Relaxed structures: Ga2AlP3

Biaxial strain was applied to Ga2AlP3 in the (001) plane. Positive strain is tensile. The atoms and the rest of the lattice relaxed, so that the only stress is the imposed one.

Ga2AlP3 (I-4m2), -0.8% biaxial strain in the (001) plane, relaxed in PBE (VASP):
{"group": "I-4m2", "cell": {"a": 3.864, "c": 16.615}, "sites": [["Al", "2a", 0, 0, 0], ["Ga", "4e", 0, 0, 0.3333], ["P", "2d", 0, 0.5, 0.75], ["P", "4f", 0, 0.5, 0.083]]}

Ga2AlP3 (I-4m2), -1.6% biaxial strain in the (001) plane, relaxed in PBE (VASP):
{"group": "I-4m2", "cell": {"a": 3.833, "c": 16.731}, "sites": [["Al", "2a", 0, 0, 0], ["Ga", "4e", 0, 0, 0.3333], ["P", "2d", 0, 0.5, 0.75], ["P", "4f", 0, 0.5, 0.0831]]}

Ga2AlP3 (I-4m2), -2.4% biaxial strain in the (001) plane, relaxed in PBE (VASP):
{"group": "I-4m2", "cell": {"a": 3.801, "c": 16.845}, "sites": [["Al", "2a", 0, 0, 0], ["Ga", "4e", 0, 0, 0.3332], ["P", "2d", 0, 0.5, 0.75], ["P", "4f", 0, 0.5, 0.0832]]}

Ga2AlP3 (I-4m2), -2.4% biaxial strain in the (001) plane, other dimensions held, relaxed in PBE (VASP):
{"group": "I-4m2", "cell": {"a": 3.801, "c": 16.498}, "sites": [["Al", "2a", 0, 0, 0], ["Ga", "4e", 0, 0, 0.3332], ["P", "2d", 0, 0.5, 0.75], ["P", "4f", 0, 0.5, 0.0832]]}
